Crystal record: Fe10CoPt (P-1)

Fe10CoPt was derived from Fe5Co (C2/m) by replacing 50% of the Co by Ni in an ordered pattern, then replacing Ni by Pt.

Method
Structure relaxed by r2SCAN in our DFT code. Relaxed separately: the hybrid HSE06 (our DFT code), PBEsol (our DFT code) and the machine-learned potential PET-OMat-S.

Computing times, on virtual CPUs of a shared AMD EPYC server
Method | k-points | One run
r2SCAN (our DFT code) | 8×6×6 | 5 min on 4 CPUs
r2SCAN (VASP) | 8×6×6 | not given
PBEsol (our DFT code) | 8×6×6 | 3 min on 2 CPUs
MS-B86bl (VASP) | 8×6×6 | not given
r2SCAN (our DFT code, second run) | 8×6×6 | 2.1 min on 4 CPUs
HISS (our DFT code) | 8×6×6 | 3.7 min on 16 CPUs
HSE06 (our DFT code) | 8×6×6 | 4.6 min on 16 CPUs
PET-OMat-S | n/a | under 1 s on 1 CPU
PBEsol+DMFT (w2dynamics) | 8×6×6 | not given
One run is the wall time to compute the 12-atom cell from scratch, at fixed geometry with those k-points, plus any analysis of its bands, orbitals and charges, which differs between methods. DMFT's k-points and times are for primitive cells, which can have fewer atoms, and one run covers its bands and all the iterations of its loop.

r2SCAN tends to overstate a metal's moments. HSE06 tends to make a metal's bands too wide and its moments too large, so a GGA is often nearer to measurement. The density of states is a broadened average over interpolated bands, and can be 20% or more from the value at the Fermi level itself. The spins were started parallel, and another order may lie lower.

Properties
Property | r2SCAN | HSE06 | PBEsol | PET-OMat-S
Formation energy (eV/atom) | −0.132 | −0.206 | −0.013 | −0.043
Spin moment per atom (μB) | 2.47 | 2.63 | 2.29 | n/a
Volume per atom (Å³) | 12.04 | 12.53 | 11.56 | 12.08
Bulk modulus (GPa) | n/a | n/a | n/a | 157
Density of states within 0.4 eV of E_F (states/eV per atom) | 0.45 | 0.38 | 0.79 | n/a

It has no band gap in r2SCAN, and the states at the Fermi level are mainly Fe d. It has none in HISS or HSE06 either. Dynamical mean-field theory (PBEsol+DMFT in w2dynamics; U = 7.3 eV and J = 0.88 eV on Co d; U = 6.6 eV and J = 0.82 eV on Fe d) describes the paramagnet at 600 K. Such results depend on U and J. The paramagnet is a bad metal, in which d electrons of Fe scatter too strongly to form quasiparticles, so it has no mass enhancement. It has unscreened d moments of up to 2.2 μB.

Stability
At 0 K, PET-OMat-S finds no imaginary vibration in a supercell of 24 atoms.

Structure
data_Fe10CoPt
_symmetry_space_group_name_H-M 'P-1'
_symmetry_Int_Tables_number 2
_cell_length_a 4.797
_cell_length_b 5.776
_cell_length_c 6.288
_cell_angle_alpha 103.26
_cell_angle_beta 110.37
_cell_angle_gamma 107.48
loop_
_atom_site_label
_atom_site_fract_x
_atom_site_fract_y
_atom_site_fract_z
Fe1 0.003 0.7518 0.0031
Fe2 0.9924 0.0889 0.3305
Fe3 0.005 0.4265 0.6704
Fe4 0.4989 0.6579 0.1645
Fe5 0.4942 0.1714 0.1603
Pt1 0.5 0 0.5
Co1 0.5 0.5 0.5